Relaxed structures: SnTiO3

In SnTiO3, one Sn atom in 6 was replaced by Ga, Pb or Bi. All runs used one cell of 30 atoms, in which the atoms and the lattice relaxed.

SnTiO3 (P-1), relaxed in HSE06 (our DFT code):
{"group": "P-1", "cell": {"a": 3.663, "b": 6.439, "c": 6.834, "alpha": 68.56, "beta": 89.99, "gamma": 89.96}, "sites": [["O", "2i", 0.2497, 0.1896, 0.3127], ["O", "2i", 0.2501, 0.9529, 0.9037], ["O", "2i", 0.2505, 0.7115, 0.3874], ["Sn", "2i", 0.251, 0.6046, 0.7149], ["Ti", "2i", 0.2499, 0.9794, 0.1897]]}

SnTiO3 (started in P-1), relaxed in PBEsol (our DFT code) (doubtful: it relaxed to a cell whose proportions differ from the given one's by over 8%):
{"group": "P2_1/m", "cell": {"a": 6.137, "b": 3.676, "c": 6.691, "beta": 110.35}, "sites": [["O", "2e", 0.0463, 0.25, 0.8991], ["O", "2e", 0.1934, 0.75, 0.6753], ["O", "2e", 0.3115, 0.25, 0.3827], ["Sn", "2e", 0.4197, 0.25, 0.7208], ["Ti", "2e", 0.0212, 0.25, 0.1932]]}

SnTiO3 (P-1), relaxed in r2SCAN (our DFT code):
{"group": "P-1", "cell": {"a": 3.668, "b": 6.257, "c": 6.783, "alpha": 111.3, "beta": 90.01, "gamma": 90.02}, "sites": [["O", "2i", 0.2499, 0.8081, 0.3214], ["O", "2i", 0.25, 0.0501, 0.9023], ["O", "2i", 0.2501, 0.3022, 0.387], ["Sn", "2i", 0.2505, 0.4097, 0.7182], ["Ti", "2i", 0.25, 0.0198, 0.192]]}

SnTiO3 (P-1), relaxed in N12 (VASP):
{"group": "P-1", "cell": {"a": 3.676, "b": 6.224, "c": 6.755, "alpha": 69.82, "beta": 90.0, "gamma": 89.97}, "sites": [["O", "2i", 0.2497, 0.3033, 0.6162], ["O", "2i", 0.25, 0.0414, 0.1007], ["O", "2i", 0.2501, 0.8076, 0.6834], ["Sn", "2i", 0.2494, 0.409, 0.2843], ["Ti", "2i", 0.25, 0.0234, 0.8086]]}

SnTiO3 (P-1), relaxed in r2SCAN+rVV10 (our DFT code):
{"group": "P-1", "cell": {"a": 3.651, "b": 6.151, "c": 6.727, "alpha": 111.54, "beta": 90.01, "gamma": 90.02}, "sites": [["O", "2i", 0.2499, 0.8065, 0.3273], ["O", "2i", 0.2501, 0.0548, 0.9032], ["O", "2i", 0.2503, 0.3083, 0.386], ["Sn", "2i", 0.2508, 0.4198, 0.7212], ["Ti", "2i", 0.25, 0.0165, 0.193]]}

Ga substituting for Sn in SnTiO3 (P-1), 1 in 6, spin-polarized, relaxed in HSE06 (our DFT code):
30
Lattice="6.4268 -3.635 -0.0932 -4.0055 -0.0033 -6.3267 6.4318 7.2775 -0.0903" pbc="T T T"
O 1.852 -2.72 -5.81
O 1.909 0.913 -5.835
O 1.876 4.534 -5.768
Ti 8.508 2.738 -5.271
Ti 2.095 -0.904 -5.235
Ti 2.116 2.713 -5.186
Sn 5.622 0.895 -4.619
Sn 5.604 4.564 -4.624
Sn -0.834 0.915 -4.537
O 6.862 2.749 -4.469
O 0.451 -0.894 -4.412
O 0.481 2.692 -4.357
O 3.331 -0.907 -3.978
O 3.363 2.679 -3.941
O 3.329 6.408 -3.935
O 5.571 0.946 -2.55
O 5.513 -2.768 -2.545
O 5.51 4.559 -2.523
Ga 2.94 -0.909 -2.129
O 8.471 0.909 -2.105
O 8.414 4.674 -2.102
O 1.987 0.787 -2.017
Sn 3.266 2.662 -1.856
Sn 9.697 2.789 -1.946
Ti 6.817 0.917 -1.319
Ti 6.754 4.56 -1.279
Ti 0.315 0.894 -1.208
O 7.017 -0.925 -0.729
O 7.038 2.751 -0.701
O 6.921 6.365 -0.667

Ga substituting for Sn in SnTiO3 (P-1), 1 in 6, spin-polarized, relaxed in PBEsol (our DFT code) (doubtful: it relaxed to a cell whose proportions differ from the given one's by over 8%):
30
Lattice="6.1091 -3.6349 -0.098 -3.8063 -0.0097 -6.2601 6.1273 7.3009 -0.0926" pbc="T T T"
O 1.783 0.914 -5.768
O 1.737 -2.722 -5.744
O 1.775 4.549 -5.695
Ti 1.976 -0.901 -5.179
Ti 8.083 2.754 -5.209
Ti 1.992 2.721 -5.126
Sn 5.194 0.921 -4.607
Sn 5.201 4.591 -4.61
Sn -0.937 0.923 -4.519
O 6.48 2.774 -4.353
O 0.384 -0.903 -4.298
O 0.401 2.703 -4.248
O 3.325 -0.906 -3.982
O 3.331 2.676 -3.936
O 3.315 6.424 -3.925
O 5.107 -2.763 -2.494
O 5.134 0.96 -2.498
O 5.117 4.592 -2.471
O 8.098 0.92 -2.169
Ga 2.966 -0.92 -2.102
O 8.088 4.704 -2.127
O 1.974 0.772 -2.034
Sn 9.384 2.773 -1.901
Sn 3.266 2.652 -1.81
Ti 6.489 0.924 -1.334
Ti 6.454 4.578 -1.279
Ti 0.317 0.899 -1.206
O 6.699 -0.916 -0.744
O 6.707 2.76 -0.719
O 6.608 6.389 -0.675

Ga substituting for Sn in SnTiO3 (P-1), 1 in 6, spin-polarized, relaxed in r2SCAN (our DFT code):
30
Lattice="6.2307 -3.6352 -0.1183 -3.8597 -0.0066 -6.272 6.2421 7.2894 -0.1139" pbc="T T T"
O 1.789 -2.72 -5.78
O 1.839 0.912 -5.804
O 1.818 4.542 -5.733
Ti 8.258 2.745 -5.258
Ti 2.04 -0.903 -5.201
Ti 2.05 2.717 -5.153
Sn 5.371 0.908 -4.633
Sn 5.376 4.579 -4.638
Sn -0.878 0.916 -4.525
O 6.635 2.764 -4.41
O 0.425 -0.9 -4.33
O 0.44 2.696 -4.279
O 3.343 -0.907 -3.974
O 3.354 2.673 -3.937
O 3.33 6.42 -3.925
O 5.308 0.954 -2.552
O 5.274 -2.775 -2.547
O 5.277 4.582 -2.527
O 8.249 0.913 -2.189
O 8.221 4.691 -2.16
Ga 2.963 -0.913 -2.114
O 1.99 0.779 -2.048
Sn 9.506 2.781 -1.951
Sn 3.27 2.66 -1.84
Ti 6.621 0.92 -1.357
Ti 6.578 4.571 -1.307
Ti 0.327 0.895 -1.211
O 6.831 -0.921 -0.76
O 6.844 2.756 -0.735
O 6.747 6.378 -0.687

Ga substituting for Sn in SnTiO3 (P-1), 1 in 6, spin-polarized, relaxed in N12 (VASP):
30
Lattice="6.19 -3.6454 -0.0692 -3.8835 -0.0066 -6.336 6.2002 7.3076 -0.064" pbc="T T T"
O 1.773 -2.728 -5.783
O 1.827 0.914 -5.806
O 1.811 4.551 -5.733
Ti 2.002 -0.906 -5.229
Ti 2.021 2.723 -5.171
Ti 8.181 2.75 -5.23
Sn 5.287 0.906 -4.586
Sn 5.295 4.59 -4.59
Sn -0.916 0.916 -4.535
O 0.395 -0.902 -4.376
O 6.56 2.767 -4.421
O 0.407 2.703 -4.344
O 3.301 -0.908 -4
O 3.31 2.68 -3.946
O 3.285 6.435 -3.94
O 5.204 -2.774 -2.497
O 5.243 0.957 -2.496
O 5.212 4.581 -2.469
Ga 2.92 -0.912 -2.139
O 8.18 0.915 -2.095
O 8.155 4.71 -2.067
O 1.959 0.775 -2.007
Sn 9.435 2.792 -1.902
Sn 3.239 2.668 -1.835
Ti 6.552 0.922 -1.301
Ti 6.506 4.58 -1.25
Ti 0.292 0.899 -1.208
O 6.751 -0.924 -0.726
O 6.767 2.761 -0.695
O 6.644 6.393 -0.659

Ga substituting for Sn in SnTiO3 (P-1), 1 in 6, spin-polarized, relaxed in r2SCAN+rVV10 (our DFT code):
30
Lattice="6.1264 -3.6223 -0.1294 -3.7823 -0.0058 -6.1987 6.1364 7.2611 -0.1255" pbc="T T T"
O 1.749 -2.71 -5.724
O 1.794 0.908 -5.746
O 1.776 4.526 -5.679
Ti 8.114 2.733 -5.21
Ti 2.001 -0.899 -5.143
Ti 2.005 2.707 -5.095
Sn 5.238 0.905 -4.613
Sn 5.25 4.559 -4.624
Sn -0.903 0.911 -4.496
O 0.404 -0.9 -4.255
O 6.513 2.756 -4.334
O 0.418 2.687 -4.196
O 3.342 -0.903 -3.947
O 3.343 2.663 -3.91
O 3.324 6.397 -3.897
O 5.15 -2.764 -2.524
O 5.168 0.944 -2.528
O 5.156 4.572 -2.508
O 8.126 0.91 -2.227
O 8.118 4.673 -2.18
Ga 2.981 -0.909 -2.08
O 1.989 0.777 -2.061
Sn 9.401 2.762 -1.929
Sn 3.265 2.649 -1.809
Ti 6.52 0.915 -1.369
Ti 6.487 4.554 -1.316
Ti 0.34 0.893 -1.207
O 6.74 -0.917 -0.764
O 6.742 2.742 -0.744
O 6.658 6.354 -0.692

Pb substituting for Sn in SnTiO3 (P-1), 1 in 6, relaxed in HSE06 (our DFT code):
30
Lattice="6.3968 -3.6945 -0.0359 -4.0419 0.005 -6.3445 6.3916 7.3804 -0.0414" pbc="T T T"
O 1.855 4.622 -5.752
O 1.864 -2.773 -5.743
O 1.828 0.926 -5.727
Ti 2.073 -0.922 -5.162
Ti 2.036 2.779 -5.167
Ti 8.458 2.761 -5.21
Sn 5.529 0.921 -4.58
Sn 5.581 4.603 -4.578
Sn -0.84 0.926 -4.529
O 0.378 2.787 -4.378
O 6.816 2.761 -4.399
O 0.427 -0.932 -4.347
O 3.393 -0.924 -4.01
O 3.294 2.793 -3.933
O 3.32 6.445 -3.94
O 5.416 -2.734 -2.479
O 5.38 0.888 -2.478
O 5.457 4.605 -2.507
O 8.293 0.924 -2.059
O 1.929 1.019 -2.012
O 8.343 4.514 -2.042
Sn 9.588 2.737 -1.887
Pb 3.327 -0.922 -1.791
Sn 3.177 2.807 -1.844
Ti 6.706 4.605 -1.26
Ti 0.306 0.923 -1.216
Ti 6.656 0.927 -1.247
O 6.835 -0.914 -0.68
O 6.85 2.754 -0.671
O 6.921 6.458 -0.697

Pb substituting for Sn in SnTiO3 (P-1), 1 in 6, relaxed in PBEsol (our DFT code) (doubtful: it relaxed to a cell whose proportions differ from the given one's by over 8%):
30
Lattice="6.1446 -3.6977 -0.0208 -3.9002 0.0013 -6.2848 6.1436 7.3937 -0.0224" pbc="T T T"
O 1.775 -2.782 -5.658
O 1.752 4.626 -5.662
O 1.755 0.929 -5.635
Ti 1.966 -0.927 -5.086
Ti 1.945 2.781 -5.082
Ti 8.105 2.767 -5.113
Sn -0.95 0.94 -4.517
Sn 5.186 0.921 -4.55
Sn 5.212 4.611 -4.543
O 0.349 -0.937 -4.251
O 0.319 2.784 -4.256
O 6.488 2.774 -4.28
O 3.366 -0.938 -3.977
O 3.3 2.805 -3.907
O 3.307 6.449 -3.909
O 5.08 -2.776 -2.421
O 5.063 0.934 -2.418
O 5.093 4.612 -2.433
O 8.029 0.924 -2.062
O 1.893 1.017 -2.051
O 8.039 4.53 -2.077
Sn 3.193 2.804 -1.784
Sn 9.334 2.753 -1.807
Pb 3.264 -0.928 -1.713
Ti 0.296 0.918 -1.222
Ti 6.413 0.936 -1.231
Ti 6.439 4.614 -1.244
O 6.542 -0.916 -0.69
O 6.601 2.769 -0.658
O 6.668 6.464 -0.685

Pb substituting for Sn in SnTiO3 (P-1), 1 in 6, relaxed in r2SCAN (our DFT code):
30
Lattice="6.2527 -3.6913 -0.0591 -3.9297 0.0013 -6.2941 6.2521 7.3816 -0.061" pbc="T T T"
O 1.816 -2.775 -5.716
O 1.786 0.927 -5.695
O 1.804 4.62 -5.723
Ti 8.273 2.762 -5.196
Ti 2.028 -0.925 -5.125
Ti 2.001 2.778 -5.13
Sn 5.353 0.922 -4.595
Sn 5.392 4.604 -4.589
Sn -0.881 0.935 -4.522
O 6.645 2.763 -4.354
O 0.394 -0.933 -4.285
O 0.358 2.785 -4.303
O 3.392 -0.931 -3.994
O 3.313 2.799 -3.922
O 3.329 6.437 -3.926
O 5.24 -2.742 -2.487
O 5.217 0.907 -2.484
O 5.268 4.603 -2.508
O 8.16 0.923 -2.115
O 1.923 1.024 -2.062
O 8.185 4.513 -2.12
Sn 9.451 2.741 -1.887
Pb 3.316 -0.927 -1.754
Sn 3.196 2.802 -1.825
Ti 6.534 0.932 -1.272
Ti 6.572 4.607 -1.289
Ti 0.319 0.92 -1.225
O 6.699 -0.912 -0.706
O 6.739 2.759 -0.687
O 6.804 6.457 -0.718

Pb substituting for Sn in SnTiO3 (P-1), 1 in 6, relaxed in N12 (VASP):
30
Lattice="6.2235 -3.6972 -0.0087 -3.9654 -0.0054 -6.3509 6.2317 7.4085 -0.0046" pbc="T T T"
O 1.82 -2.786 -5.705
O 1.79 0.929 -5.684
O 1.803 4.632 -5.708
Ti 2 -0.928 -5.142
Ti 1.974 2.784 -5.138
Ti 8.223 2.774 -5.149
Sn 5.295 0.936 -4.556
Sn -0.916 0.939 -4.522
Sn 5.336 4.631 -4.54
O 0.331 2.791 -4.355
O 6.592 2.781 -4.353
O 0.373 -0.942 -4.332
O 3.367 -0.937 -4.015
O 3.28 2.799 -3.929
O 3.294 6.454 -3.92
O 5.188 -2.754 -2.429
O 5.161 0.921 -2.436
O 5.215 4.627 -2.448
O 8.097 0.929 -2.013
O 1.899 1.022 -2.003
O 8.13 4.535 -2.011
Pb 3.281 -0.934 -1.769
Sn 9.396 2.747 -1.821
Sn 3.181 2.806 -1.825
Ti 0.287 0.921 -1.214
Ti 6.468 0.939 -1.217
Ti 6.511 4.627 -1.226
O 6.598 -0.91 -0.676
O 6.645 2.774 -0.653
O 6.727 6.479 -0.672

Pb substituting for Sn in SnTiO3 (P-1), 1 in 6, relaxed in r2SCAN+rVV10 (our DFT code):
30
Lattice="6.1527 -3.675 -0.0739 -3.8518 0.0004 -6.2093 6.1534 7.3512 -0.0749" pbc="T T T"
O 1.778 -2.764 -5.654
O 1.765 4.6 -5.659
O 1.755 0.922 -5.632
Ti 1.993 -0.922 -5.056
Ti 1.97 2.765 -5.062
Ti 8.137 2.752 -5.144
Sn 5.234 0.92 -4.58
Sn 5.26 4.587 -4.571
Sn -0.909 0.938 -4.49
O 6.521 2.753 -4.291
O 0.372 -0.928 -4.205
O 0.345 2.772 -4.213
O 3.381 -0.934 -3.95
O 3.32 2.792 -3.89
O 3.325 6.408 -3.888
O 5.126 -2.746 -2.469
O 5.111 0.92 -2.468
O 5.143 4.583 -2.485
O 8.077 4.495 -2.155
O 8.067 0.92 -2.141
O 1.918 1.018 -2.086
Sn 9.355 2.733 -1.859
Sn 3.205 2.786 -1.789
Pb 3.295 -0.923 -1.702
Ti 6.455 0.929 -1.283
Ti 6.483 4.587 -1.299
Ti 0.334 0.915 -1.223
O 6.612 -0.909 -0.717
O 6.661 2.75 -0.691
O 6.726 6.428 -0.722

Bi substituting for Sn in SnTiO3 (P-1), 1 in 6, spin-polarized, relaxed in HSE06 (our DFT code):
30
Lattice="6.3202 -3.7168 -0.0178 -4.0005 0.0246 -6.3292 6.2727 7.3546 -0.032" pbc="T T T"
O 1.769 -2.776 -5.666
O 1.796 0.937 -5.711
O 1.748 4.607 -5.727
Ti 2.006 -0.919 -5.166
Ti 8.319 2.735 -5.165
Ti 1.992 2.774 -5.141
Sn 5.441 0.884 -4.554
Sn 5.449 4.546 -4.557
Sn -0.935 0.94 -4.546
O 0.361 -0.884 -4.393
O 6.67 2.704 -4.325
O 0.355 2.763 -4.326
O 3.306 -0.931 -3.931
O 3.267 2.799 -3.917
O 3.263 6.437 -3.922
O 5.168 -2.747 -2.508
O 5.386 4.646 -2.477
O 5.237 0.793 -2.428
O 8.192 0.903 -2.071
O 2.026 0.891 -2.018
O 8.293 4.6 -2.02
Sn 9.519 2.726 -1.852
Bi 3.233 -0.878 -1.842
Sn 3.123 2.764 -1.817
Ti 0.201 0.902 -1.239
Ti 6.585 0.893 -1.237
Ti 6.617 4.598 -1.213
O 6.799 2.75 -0.668
O 6.804 -0.909 -0.64
O 6.894 6.387 -0.608

Bi substituting for Sn in SnTiO3 (P-1), 1 in 6, spin-polarized, relaxed in PBEsol (our DFT code) (doubtful: it relaxed to a cell whose proportions differ from the given one's by over 8%):
30
Lattice="6.1193 -3.6915 -0.0271 -3.88 -0.0018 -6.27 6.1178 7.3805 -0.023" pbc="T T T"
O 1.685 -2.773 -5.665
O 1.708 4.619 -5.657
O 1.715 0.916 -5.644
Ti 1.954 -0.93 -5.104
Ti 1.955 2.769 -5.095
Ti 8.072 2.767 -5.114
Sn -0.92 0.928 -4.519
Sn 5.192 0.918 -4.544
Sn 5.193 4.588 -4.537
O 0.327 2.76 -4.254
O 0.343 -0.925 -4.242
O 6.45 2.76 -4.246
O 3.326 -0.947 -3.921
O 3.296 2.787 -3.904
O 3.284 6.463 -3.895
O 5.032 -2.699 -2.419
O 5.01 0.824 -2.404
O 5.066 4.621 -2.425
O 8.016 0.924 -2.083
O 8.06 4.613 -2.055
O 1.932 0.928 -2.048
Bi 3.169 -0.91 -1.788
Sn 9.288 2.732 -1.799
Sn 3.164 2.806 -1.775
Ti 0.267 0.931 -1.197
Ti 6.387 0.918 -1.227
Ti 6.398 4.61 -1.221
O 6.651 -0.921 -0.674
O 6.63 2.764 -0.683
O 6.708 6.462 -0.664

Bi substituting for Sn in SnTiO3 (P-1), 1 in 6, spin-polarized, relaxed in r2SCAN (our DFT code):
30
Lattice="6.2376 -3.6956 -0.0518 -3.9222 0.0106 -6.2746 6.2133 7.3508 -0.0554" pbc="T T T"
O 1.695 -2.77 -5.671
O 1.737 0.925 -5.712
O 1.737 4.598 -5.709
Ti 8.234 2.745 -5.17
Ti 2.008 -0.928 -5.147
Ti 1.991 2.76 -5.123
Sn 5.358 0.903 -4.579
Sn 5.374 4.561 -4.569
Sn -0.887 0.924 -4.514
O 0.366 -0.891 -4.297
O 6.594 2.712 -4.287
O 0.36 2.759 -4.272
O 3.333 -0.933 -3.923
O 3.299 2.772 -3.909
O 3.299 6.44 -3.905
O 5.155 -2.711 -2.477
O 5.155 0.796 -2.452
O 5.26 4.627 -2.482
O 8.146 0.915 -2.141
O 8.215 4.592 -2.095
O 1.98 0.905 -2.049
Sn 9.43 2.712 -1.861
Bi 3.211 -0.888 -1.826
Sn 3.147 2.779 -1.806
Ti 6.523 0.904 -1.271
Ti 0.246 0.92 -1.189
Ti 6.544 4.6 -1.248
O 6.802 -0.907 -0.682
O 6.771 2.751 -0.7
O 6.848 6.413 -0.661

Bi substituting for Sn in SnTiO3 (P-1), 1 in 6, spin-polarized, relaxed in N12 (VASP):
30
Lattice="6.2134 -3.6888 -0.0371 -3.9228 0.0086 -6.3134 6.1957 7.3482 -0.0417" pbc="T T T"
O 1.69 -2.763 -5.715
O 1.742 0.92 -5.737
O 1.744 4.596 -5.728
Ti 1.997 -0.926 -5.177
Ti 8.199 2.749 -5.186
Ti 1.991 2.756 -5.16
Sn 5.326 0.904 -4.575
Sn 5.329 4.563 -4.561
Sn -0.892 0.925 -4.517
O 0.352 -0.895 -4.359
O 6.555 2.722 -4.338
O 0.361 2.753 -4.334
O 3.308 -0.933 -3.943
O 3.282 2.76 -3.937
O 3.267 6.451 -3.924
O 5.225 4.619 -2.463
O 5.161 -2.687 -2.437
O 5.135 0.79 -2.44
O 8.114 0.912 -2.093
O 1.962 0.895 -2.007
O 8.182 4.614 -2.04
Sn 9.378 2.715 -1.856
Bi 3.214 -0.896 -1.85
Sn 3.149 2.79 -1.828
Ti 0.258 0.922 -1.172
Ti 6.483 0.904 -1.248
Ti 6.499 4.6 -1.226
O 6.767 -0.92 -0.675
O 6.731 2.749 -0.701
O 6.785 6.428 -0.657

Bi substituting for Sn in SnTiO3 (P-1), 1 in 6, spin-polarized, relaxed in r2SCAN+rVV10 (our DFT code):
30
Lattice="6.1541 -3.6795 -0.0478 -3.8749 0.0075 -6.2101 6.1334 7.324 -0.0481" pbc="T T T"
O 1.654 -2.756 -5.605
O 1.699 0.921 -5.641
O 1.696 4.579 -5.639
Ti 1.969 -0.924 -5.073
Ti 1.963 2.749 -5.05
Ti 8.118 2.738 -5.099
Sn -0.908 0.923 -4.489
Sn 5.255 0.899 -4.545
Sn 5.257 4.536 -4.534
O 0.342 -0.885 -4.215
O 0.343 2.745 -4.186
O 6.487 2.703 -4.203
O 3.319 -0.931 -3.88
O 3.306 2.767 -3.869
O 3.294 6.413 -3.868
O 5.043 -2.704 -2.446
O 5.054 0.794 -2.416
O 5.143 4.615 -2.447
O 1.968 0.911 -2.062
O 8.058 0.912 -2.147
O 8.113 4.568 -2.11
Bi 3.184 -0.887 -1.775
Sn 9.341 2.704 -1.816
Sn 3.136 2.765 -1.761
Ti 6.447 0.902 -1.263
Ti 0.244 0.915 -1.19
Ti 6.46 4.58 -1.243
O 6.723 -0.901 -0.672
O 6.698 2.742 -0.689
O 6.78 6.388 -0.656
